Relaxed structures: W2MoReS8

Shear strain was applied to W2MoReS8 between [1-100] and [0001]. The strain is the decrease of the right angle between them, in hundredths of a radian. Only the atoms relaxed in the strained cells.

W2MoReS8 (P-6m2), spin-polarized, unstable to distortion according to a learned potential, relaxed in PBE+D3(BJ):
{"group": "P-6m2", "cell": {"a": 3.154, "c": 24.091}, "sites": [["Mo", "1f", "2/3", "1/3", 0.5], ["Re", "1e", "2/3", "1/3", 0], ["S", "2h", "1/3", "2/3", 0.0644], ["S", "2h", "1/3", "2/3", 0.4351], ["S", "2i", "2/3", "1/3", 0.1832], ["S", "2i", "2/3", "1/3", 0.3141], ["W", "2h", "1/3", "2/3", 0.2487]]}

W2MoReS8 (P-6m2), +1.5% shear strain between [1-100] and [0001], spin-polarized, relaxed in PBE+D3(BJ):
{"group": "Cm", "cell": {"a": 5.463, "b": 3.154, "c": 24.091, "beta": 90.86}, "sites": [["Mo", "2a", 0.3339, 0, 0.5], ["Re", "2a", 0.3338, 0, 0], ["S", "2a", 0.1632, 0.5, 0.4351], ["S", "2a", 0.1632, 0.5, 0.9356], ["S", "2a", 0.1711, 0.5, 0.0643], ["S", "2a", 0.1713, 0.5, 0.5649], ["S", "2a", 0.3278, 0, 0.6859], ["S", "2a", 0.3297, 0, 0.1832], ["S", "2a", 0.336, 0, 0.8168], ["S", "2a", 0.3378, 0, 0.3141], ["W", "2a", 0.1652, 0.5, 0.7513], ["W", "2a", 0.1671, 0.5, 0.2487]]}

W2MoReS8 (P-6m2), +3% shear strain between [1-100] and [0001], spin-polarized, relaxed in PBE+D3(BJ):
{"group": "Cm", "cell": {"a": 5.464, "b": 3.154, "c": 24.093, "beta": 91.72}, "sites": [["Mo", "2a", 0.3379, 0, 0.4999], ["Re", "2a", 0.3342, 0, 0], ["S", "2a", 0.1596, 0.5, 0.9356], ["S", "2a", 0.1632, 0.5, 0.435], ["S", "2a", 0.1755, 0.5, 0.0643], ["S", "2a", 0.1793, 0.5, 0.5648], ["S", "2a", 0.3187, 0, 0.686], ["S", "2a", 0.3261, 0, 0.1832], ["S", "2a", 0.3351, 0, 0.8169], ["S", "2a", 0.3424, 0, 0.3141], ["W", "2a", 0.1603, 0.5, 0.7514], ["W", "2a", 0.1676, 0.5, 0.2487]]}

W2MoReS8 (P-6m2), +4.5% shear strain between [1-100] and [0001], spin-polarized, relaxed in PBE+D3(BJ):
{"group": "Cm", "cell": {"a": 5.465, "b": 3.154, "c": 24.096, "beta": 92.58}, "sites": [["Mo", "2a", 0.3445, 0, 0.4997], ["Re", "2a", 0.3366, 0, 0.9999], ["S", "2a", 0.158, 0.5, 0.9355], ["S", "2a", 0.1656, 0.5, 0.4347], ["S", "2a", 0.182, 0.5, 0.0642], ["S", "2a", 0.1901, 0.5, 0.5646], ["S", "2a", 0.3076, 0, 0.6863], ["S", "2a", 0.3199, 0, 0.1833], ["S", "2a", 0.3323, 0, 0.8171], ["S", "2a", 0.3446, 0, 0.3142], ["W", "2a", 0.1533, 0.5, 0.7517], ["W", "2a", 0.1656, 0.5, 0.2488]]}
